Computed properties of MnAs2F12 (P-1)

The starting structure is a guess, made by putting other elements into another crystal's structure, and relaxing or resizing it with learned potentials.

Our DFT code relaxed the cell in r2SCAN+rVV10, with our DFT code's soft PAW datasets, plane waves to 500 eV, Gaussian smearing of 0.02 eV. That geometry also served for the hybrid HSE06 (our DFT code). A copy was also relaxed with rVV10 (our DFT code).

Computing times, on virtual CPUs of a shared AMD EPYC server
Method | k-points | One run
r2SCAN+rVV10 (our DFT code) | 6×6×4 | 2 min on 2 CPUs
r2SCAN+rVV10 (VASP) | 6×6×4 | not given
rVV10 (our DFT code) | 6×6×4 | 1.9 min on 2 CPUs
r2SCAN (our DFT code) | 6×6×4 | 92 s on 2 CPUs
HSE06 (our DFT code) | 3×3×2 | 94 s on 1 CPU
HSEsol (our DFT code) | 3×3×2 | 1.7 min on 1 CPU
PBEsol+DMFT (w2dynamics) | 8×8×4 | not given
One run is the wall time to compute the 15-atom cell from scratch, at fixed geometry with those k-points, plus any analysis of its bands, orbitals and charges, which differs between methods. Semilocal runs correct the energies, forces and stresses of HSE06 (our DFT code) and HSEsol (our DFT code) for a coarse k-mesh, and a single run's time leaves them out. DMFT's k-points and times are for primitive cells, which can have fewer atoms, and one run covers its bands and all the iterations of its loop.

The formation energy's elemental references include antiferromagnetic fcc Mn. The HSE06 k-mesh is coarse, which can put its gap about 0.05 eV off. The spins were started parallel, and another order may lie lower.

The crystal is triclinic (P-1). Its primitive cell in extended XYZ format, in Å:
15
Lattice="4.8763 0.0191 -0.0164 2.4364 4.7263 -0.0106 0.0218 2.5272 7.9624" pbc="T T T"
F 6.578 4.887 4.47
F 0.757 2.386 3.465
F 1.779 5.579 6.856
F 5.555 1.693 1.079
F 1.056 3.322 6.303
F 6.278 3.95 1.633
F 3.887 5.246 5.664
F 3.448 2.027 2.271
F 4.163 4.357 2.847
F 3.171 2.915 5.088
F 4.149 3.61 0.519
F 3.185 3.663 7.416
Mn 0 0 0
As 2.502 4.276 5.847
As 4.833 2.996 2.088

At 0 K, rVV10 finds no imaginary vibration at the zone centre.

Method | Band gap (eV) | Formation energy (eV/atom) | Spin moment per atom (μB) | Volume per atom (Å³)
r2SCAN+rVV10 | 3.16 | −2.452 | 0.33 | 12.21
HSE06 | 5.13 | n/a | 0.33 | n/a
rVV10 | 1.41 | −2.175 | 0.33 | 12.90

In r2SCAN+rVV10 the valence edge is mainly Mn d; the conduction edge is mainly As s and F p. Dynamical mean-field theory (PBEsol+DMFT in w2dynamics; U = 6.8 eV and J = 0.76 eV on Mn d; a static U of 2 eV on As p and 12 eV on F p) describes the paramagnet at 600 K. Such results depend on U and J, and a gap is typically 0.6 eV off. The paramagnet is an insulator, whose states are 84% Mn d just below the gap and 1% just above. It has a gap of about 4.8 eV and unscreened d moments of up to 4.9 μB.

A sample of this composition has been made, with a cell that fits I-42d (Borrmann et al., 1997).